Cubic Eu3Au4Sn4 from first principles

The starting structure is that of Sr3Ir4Sn4 (I-43m), with Sr replaced by Eu, and Ir replaced by Au.

Method
VASP relaxed the atoms and the lattice in PBE+U, with PBE PAW potentials (Sn_d, Eu, Au), a 520 eV cutoff, Gaussian smearing of 0.1 eV, U = 6 eV on Eu f and 5×5×5 k-points along the computed cell's own vectors. The spins are collinear and spin–orbit coupling is left out, so no moment has an orbital part. An atom's moment is the part within a sphere round it, so the atoms' moments needn't add up to the cell's. In a test, a search of spin orders like the one below ended with antiparallel spins for three in four known antiferromagnets, and with parallel ones for seven in eight ferromagnets.

Computing times, on virtual CPUs of a shared Intel Xeon server
Method | k-points | Work | Runs | Total CPU time
PBE+U (VASP) | 5×5×5 | 1 cell of 11 atoms, relaxed | 6 | 26 h
A total includes any relaxation, mostly from another method's geometry, and further runs for band edges, spin states, other properties or references, whose cells and meshes can differ.

A machine-learned potential finds that the relaxed structure, once disturbed, distorts and gains about 61 meV per atom or more. The PBE+U formation energy is against the pure elements, each relaxed by the same method, and has no fitted corrections. In a test on known compounds, such values lay typically 0.05 eV per atom from measured enthalpies, and over 0.18 in one case of ten. It doesn't show whether the crystal is stable against other compounds.

Structure
The crystal is cubic (I-43m). Its 11-atom cell in JSON:
{"lattice_angstrom": [[-4.291, 4.291, 4.291], [4.291, -4.291, 4.291], [4.291, 4.291, -4.291]], "species": ["Sn", "Sn", "Sn", "Sn", "Eu", "Eu", "Eu", "Au", "Au", "Au", "Au"], "fractional": [[0.304, 0.0, 0.0], [0.0, 0.0, 0.304], [0.0, 0.304, 0.0], [0.696, 0.696, 0.696], [0.5, 0.5, 0.0], [0.0, 0.5, 0.5], [0.5, 0.0, 0.5], [0.0, 0.6577, 0.0], [0.0, 0.0, 0.6577], [0.3423, 0.3423, 0.3423], [0.6577, 0.0, 0.0]]}

Spin moments in μB, in the same order of atoms:
PBE+U: −0.01 −0.01 −0.01 −0.01 6.76 6.76 6.76 −0.01 −0.01 −0.01 −0.01

Results
Net spin moment of the 11-atom cell: PBE+U gives 21.35 μB
Formation energy: PBE+U gives −0.520 eV/atom
Volume: PBE+U gives 28.73 Å³ per atom

In PBE+U the state given has parallel spins, and no gap or one of under 0.1 eV. Its spins started with sizes of 7 μB on Eu. The crystal was first relaxed from a start with parallel spins, and two other patterns of signs were then tried at that geometry. The first state is the one given. The nearest other had antiparallel spins that cancel, and lay within 1 meV per atom of Eu of it, above or below. So small a difference leaves the true order open. The relaxation kept the symmetry of the atoms and their starting spins. Any distortions of under 0.02 Å were then averaged out.